Relaxed structures: BaAu6Ge

Films of BaAu6Ge were cut with (10-10) or (11-20) faces. Each has the bulk's composition, and bare surfaces. Indices refer to the conventional cell of the ordered crystal (R-3m). The in-plane lattice was held at the bulk's, and all atoms relaxed.

BaAu6Ge (R-3m), relaxed in PBEsol:
{"group": "R-3m", "cell": {"a": 6.805, "c": 13.199}, "sites": [["Au", "18h", 0.0676, 0.5338, 0.8992], ["Ba", "3a", 0, 0, 0], ["Ge", "3b", 0, 0, 0.5]]}

BaAu6Ge (R-3m), relaxed in r2SCAN+D3(BJ)-ATM:
{"group": "R-3m", "cell": {"a": 6.815, "c": 13.42}, "sites": [["Au", "18h", 0.0667, 0.5334, 0.8999], ["Ba", "3a", 0, 0, 0], ["Ge", "3b", 0, 0, 0.5]]}

The (10-10) surface of BaAu6Ge (R-3m), 9.8 Å film, relaxed in r2SCAN:
40
Lattice="6.8321 0 0 0 13.5108 0 0 0 22.4189" pbc="T T F"
Au 1.349 8.904 7.011
Au 5.483 8.904 7.011
Ba 3.416 3.832 7.298
Ge 3.416 10.361 7.358
Au 0 6.598 7.543
Au 2.095 0.679 8.077
Au 4.737 0.679 8.077
Au 1.349 11.515 8.373
Au 5.483 11.515 8.373
Au 0 4.015 8.521
Au 3.416 7.941 8.692
Ge 0 1.489 9.129
Au 1.82 5.798 9.53
Au 5.012 5.798 9.53
Au 3.416 10.397 9.986
Au 2.034 2.951 10.114
Au 4.798 2.951 10.114
Ba 0 8.799 10.094
Au 0 12.163 10.724
Ba 3.416 0 11.209
Ge 3.416 6.755 11.209
Au 0 1.347 11.695
Ba 0 4.712 12.325
Au 2.034 10.56 12.305
Au 4.798 10.56 12.305
Au 3.416 3.114 12.433
Au 1.82 7.713 12.889
Au 5.012 7.713 12.889
Ge 0 12.022 13.29
Au 3.416 5.57 13.727
Au 0 9.496 13.897
Au 1.349 1.996 14.046
Au 5.483 1.996 14.046
Au 2.095 12.832 14.342
Au 4.737 12.832 14.342
Au 0 6.913 14.876
Ge 3.416 3.15 15.061
Ba 3.416 9.679 15.121
Au 1.349 4.607 15.407
Au 5.483 4.607 15.407

The (10-10) surface of BaAu6Ge (R-3m), 9.8 Å film, relaxed in PBEsol:
40
Lattice="6.805 0 0 0 13.1994 0 0 0 22.4189" pbc="T T F"
Au 1.351 8.588 6.995
Au 5.454 8.588 6.995
Ge 3.403 10.037 7.258
Ba 3.403 4.051 7.505
Au 0 6.303 7.519
Au 2.092 0.746 8.208
Au 4.713 0.746 8.208
Au 1.365 11.257 8.192
Au 5.44 11.257 8.192
Au 0 3.765 8.496
Au 3.403 7.605 8.685
Ge 0 1.34 9.389
Au 1.6 5.682 9.726
Au 5.205 5.682 9.726
Ba 0 8.686 9.946
Au 3.403 10.141 9.862
Au 2.016 2.885 10.248
Au 4.789 2.885 10.248
Au 0 11.986 10.479
Ba 3.403 0 11.209
Ge 3.403 6.6 11.209
Au 0 1.213 11.94
Au 2.016 10.314 12.171
Au 4.789 10.314 12.171
Ba 0 4.513 12.473
Au 3.403 3.059 12.557
Au 1.6 7.517 12.693
Au 5.205 7.517 12.693
Ge 0 11.859 13.03
Au 3.403 5.595 13.734
Au 0 9.434 13.923
Au 1.365 1.942 14.227
Au 5.44 1.942 14.227
Au 2.092 12.453 14.211
Au 4.713 12.453 14.211
Au 0 6.896 14.899
Ba 3.403 9.148 14.914
Ge 3.403 3.162 15.161
Au 1.351 4.611 15.424
Au 5.454 4.611 15.424

The (11-20) surface of BaAu6Ge (R-3m), 10.2 Å film, relaxed in r2SCAN:
24
Lattice="5.9866 0.0519 0 -1.8871 8.8859 0 0 0 22.5132" pbc="T T F"
Au 5.305 3.203 6.619
Au -1.205 5.734 6.619
Ge 2.993 0.026 7.809
Au 0.785 1.171 7.775
Au 3.315 7.767 7.775
Ba 2.05 4.469 8.018
Au 5.166 2.878 9.315
Au -1.066 6.059 9.315
Au 2.859 1.485 9.87
Au 1.24 7.453 9.87
Ba 0 0 11.257
Au 1.323 3.277 11.257
Ge -0.944 4.443 11.257
Au 2.777 5.66 11.257
Au 2.859 1.485 12.643
Au 1.24 7.453 12.643
Au 5.166 2.878 13.198
Au -1.066 6.059 13.198
Ba 2.05 4.469 14.495
Ge 2.993 0.026 14.704
Au 0.785 1.171 14.738
Au 3.315 7.767 14.738
Au 5.305 3.203 15.895
Au -1.205 5.734 15.895

The (11-20) surface of BaAu6Ge (R-3m), 10.2 Å film, relaxed in PBEsol:
24
Lattice="5.8987 -0.0055 0 -1.9438 8.7934 0 0 0 22.5132" pbc="T T F"
Au 5.176 3.103 6.641
Au -1.221 5.685 6.641
Ge 2.949 -0.003 7.786
Au 0.755 1.163 7.817
Au 3.199 7.625 7.817
Ba 1.977 4.394 8.042
Au 5.063 2.808 9.318
Au -1.108 5.98 9.318
Au 2.784 1.423 9.88
Au 1.171 7.365 9.88
Ba 0 0 11.257
Au 1.272 3.211 11.257
Ge -0.972 4.397 11.257
Au 2.683 5.577 11.257
Au 2.784 1.423 12.633
Au 1.171 7.365 12.633
Au 5.063 2.808 13.195
Au -1.108 5.98 13.195
Ba 1.977 4.394 14.471
Ge 2.949 -0.003 14.727
Au 0.755 1.163 14.696
Au 3.199 7.625 14.696
Au 5.176 3.103 15.872
Au -1.221 5.685 15.872

The (11-20) surface of BaAu6Ge (R-3m), 10.2 Å film, relaxed in r2SCAN+D3(BJ)-ATM:
24
Lattice="5.9574 0.039 0 -1.8968 8.8511 0 0 0 22.5132" pbc="T T F"
Au 5.253 3.17 6.622
Au -1.193 5.72 6.622
Ge 2.979 0.02 7.801
Au 0.778 1.168 7.782
Au 3.283 7.722 7.782
Ba 2.03 4.445 8.018
Au 5.135 2.857 9.318
Au -1.074 6.033 9.318
Au 2.838 1.467 9.872
Au 1.223 7.423 9.872
Ba 0 0 11.257
Au 1.311 3.258 11.257
Ge -0.948 4.426 11.257
Au 2.75 5.632 11.257
Au 2.838 1.467 12.641
Au 1.223 7.423 12.641
Au 5.135 2.857 13.195
Au -1.074 6.033 13.195
Ba 2.03 4.445 14.495
Ge 2.979 0.02 14.712
Au 0.778 1.168 14.732
Au 3.283 7.722 14.732
Au 5.253 3.17 15.891
Au -1.193 5.72 15.891
